Relaxed structures: SnCSi

In SnCSi, one Sn atom in 8 (4-fold site) was replaced by Al, In or Sb. All runs used one cell of 24 atoms, in which the atoms and the lattice relaxed.

SnCSi (P3m1), relaxed in PBE (VASP):
{"group": "P3m1", "cell": {"a": 3.682, "c": 9.084}, "sites": [["C", "1b", "1/3", "2/3", 0.5173], ["C", "1c", "2/3", "1/3", 0.8397], ["Si", "1a", 0, 0, 0.1473], ["Si", "1c", "2/3", "1/3", 0.0493], ["Sn", "1a", 0, 0, 0.4364], ["Sn", "1b", "1/3", "2/3", 0.7599]]}

Al substituting for Sn (4-fold site) in SnCSi (P3m1), 1 in 8, relaxed in PBEsol (GPAW):
{"group": "P3m1", "cell": {"a": 7.173, "c": 9.02}, "sites": [["Al", "1a", 0, 0, 0.7567], ["C", "1a", 0, 0, 0.5313], ["C", "1c", "2/3", "1/3", 0.838], ["C", "3d", 0.0002, 0.5001, 0.5183], ["C", "3d", 0.1593, 0.3186, 0.8323], ["Si", "1b", "1/3", "2/3", 0.1481], ["Si", "1c", "2/3", "1/3", 0.0457], ["Si", "3d", 0.1647, 0.3294, 0.039], ["Si", "3d", 0.3315, 0.1658, 0.1551], ["Sn", "1b", "1/3", "2/3", 0.4371], ["Sn", "3d", 0.0026, 0.5013, 0.7592], ["Sn", "3d", 0.3284, 0.1642, 0.4438]]}

In substituting for Sn (4-fold site) in SnCSi (P3m1), 1 in 8, relaxed in PBEsol (GPAW):
{"group": "P3m1", "cell": {"a": 7.234, "c": 9.08}, "sites": [["C", "1a", 0, 0, 0.5134], ["C", "1c", "2/3", "1/3", 0.8359], ["C", "3d", 0.1694, 0.3388, 0.8389], ["C", "3d", 0.5003, 0.0006, 0.5189], ["In", "1a", 0, 0, 0.7583], ["Si", "1b", "1/3", "2/3", 0.156], ["Si", "1c", "2/3", "1/3", 0.0424], ["Si", "3d", 0.1674, 0.3348, 0.0434], ["Si", "3d", 0.3345, 0.1672, 0.1515], ["Sn", "1b", "1/3", "2/3", 0.441], ["Sn", "3d", 0.0024, 0.5012, 0.7592], ["Sn", "3d", 0.3318, 0.1659, 0.4391]]}

Sb substituting for Sn (4-fold site) in SnCSi (P3m1), 1 in 8, relaxed in PBEsol (GPAW):
{"group": "P3m1", "cell": {"a": 7.306, "c": 8.932}, "sites": [["C", "1a", 0, 0, 0.522], ["C", "1c", "2/3", "1/3", 0.8382], ["C", "3d", 0.0006, 0.5003, 0.5165], ["C", "3d", 0.1656, 0.3312, 0.8361], ["Sb", "1a", 0, 0, 0.7625], ["Si", "1b", "1/3", "2/3", 0.144], ["Si", "1c", "2/3", "1/3", 0.0508], ["Si", "3d", 0.1657, 0.3314, 0.0499], ["Si", "3d", 0.333, 0.1665, 0.149], ["Sn", "1b", "1/3", "2/3", 0.4351], ["Sn", "3d", 0.335, 0.1675, 0.4382], ["Sn", "3d", 0.501, 0.002, 0.7594]]}

Sb substituting for Sn (4-fold site) in SnCSi (P3m1), 1 in 8, relaxed in PBE (VASP):
{"group": "P3m1", "cell": {"a": 7.4, "c": 9.027}, "sites": [["C", "1a", 0, 0, 0.5223], ["C", "1c", "2/3", "1/3", 0.8401], ["C", "3d", 0.0005, 0.5002, 0.5163], ["C", "3d", 0.1663, 0.3326, 0.8382], ["Sb", "1a", 0, 0, 0.764], ["Si", "1b", "1/3", "2/3", 0.142], ["Si", "1c", "2/3", "1/3", 0.0512], ["Si", "3d", 0.1659, 0.3317, 0.0502], ["Si", "3d", 0.3329, 0.1664, 0.1468], ["Sn", "1b", "1/3", "2/3", 0.4343], ["Sn", "3d", 0.3348, 0.1674, 0.4376], ["Sn", "3d", 0.5008, 0.0016, 0.7596]]}
